Crystal record: MgZnGe2P4 (I-4)

MgZnGe2P4 was modelled from MgCdGe2P4 (I-4) by replacing Cd by Zn.

How was it computed?
Our DFT code relaxed the cell in r2SCAN, with our DFT code's soft PAW datasets, plane waves to 500 eV, Gaussian smearing of 0.02 eV. That geometry also served for the hybrid HSE06 (our DFT code). A copy was also relaxed with PBEsol (our DFT code) and the machine-learned potential PET-OMat-S.

Computing times, on virtual CPUs of a shared AMD EPYC server
Method | k-points | One run
r2SCAN (our DFT code) | 6×6×6 | 69 s on 1 CPU
PBEsol (our DFT code) | 6×6×6 | 43 s on 1 CPU
r2SCAN+SOC (our DFT code) | 6×6×6 | 1.7 min on 1 CPU
HSE06 (our DFT code) | 3×3×3 | 37 s on 1 CPU
HSE12s (VASP) | 3×3×3 | not given
PET-OMat-S | n/a | under 1 s on 1 CPU
One run is the wall time to compute the 8-atom cell from scratch, at fixed geometry with those k-points, plus any analysis of its bands, orbitals and charges, which differs between methods.

The formation energy's elemental references include orthorhombic P.

Where are the atoms?
The crystal is tetragonal (I-4). Its primitive cell in fractional coordinates:
a, b, c = 6.675, 6.675, 6.675 Å; α, β, γ = 130.53°, 130.53°, 72.56°
Mg 0 0 0
P 0.396 0.8696 0.0078
P 0.1304 0.1382 0.5264
P 0.8618 0.3882 0.9922
P 0.6118 0.604 0.4736
Ge 0.5 0.5 0
Ge 0.75 0.25 0.5
Zn 0.25 0.75 0.5

Mg has 4 P at 2.50 Å; Zn has 4 P at 2.39 Å; Ge has 4 P at 2.33 to 2.34 Å.

What is known of its stability?
At 0 K, r2SCAN finds no imaginary vibration at the zone centre.

What does the calculation predict?
Property | Method and value
Band gap (eV) | r2SCAN gives 1.52, HSE06 gives 2.01, PBEsol gives 1.12
Formation energy (eV/atom) | r2SCAN gives −0.331, PBEsol gives −0.240, PET-OMat-S gives −0.263
Volume per atom (Å³) | r2SCAN gives 20.99, PBEsol gives 20.82, PET-OMat-S gives 21.53
Mean static permittivity | r2SCAN gives 11.5
Bulk modulus (GPa) | PBEsol gives 75, PET-OMat-S gives 68
Harmonic-mean electron mass (m_e) | r2SCAN gives 0.232, PBEsol gives 0.211
Harmonic-mean hole mass (m_e) | r2SCAN gives 0.27, PBEsol gives 0.23

In r2SCAN the gap is indirect; the valence edge is mainly P p.